Relaxed structures: SiS2

In SiS2, one S atom in 24 was replaced by O, P or As. All runs used one cell of 36 atoms, in which the atoms and the lattice relaxed.

O substituting for S in SiS2 (Ibam), 1 in 24, relaxed in PBE+D3(BJ) (VASP):
36
Lattice="2.6383 -4.8428 8.2115 2.6383 -4.8428 -8.2115 10.6086 0.03 0" pbc="T T T"
Si 7.893 -4.837 -6.867
Si 2.667 -4.811 -6.843
S 3.84 -5.959 -5.474
S 9.072 -5.959 -5.474
S 6.737 -3.688 -5.474
S 12.16 -3.58 -5.474
Si 2.667 -4.811 -4.106
Si 7.893 -4.837 -4.082
S 12.062 -5.944 -2.782
S 6.736 -6.007 -2.706
S 3.81 -3.694 -2.692
S 9.039 -3.702 -2.675
Si 13.221 -4.838 -1.37
Si 7.881 -4.869 -1.303
S 11.677 -8.544 -0.062
S 6.448 -8.537 -0.045
S 3.758 -6.067 -0.024
S 12.064 -3.702 0.022
S 4.098 -1.164 -0.032
S 9.423 -1.101 0.044
S 9.064 -6.003 0.083
S 6.729 -3.73 0.105
Si 13.229 -4.886 1.367
Si 8.022 -4.751 1.457
S 12.053 -6.029 2.737
O 7.267 -5.535 2.737
S 3.829 -3.806 2.737
S 9.235 -3.531 2.737
Si 8.022 -4.751 4.018
Si 13.229 -4.886 4.107
S 9.064 -6.003 5.391
S 6.729 -3.73 5.369
S 3.758 -6.067 5.498
S 12.064 -3.702 5.452
Si 7.881 -4.869 6.777
Si 13.221 -4.838 6.844
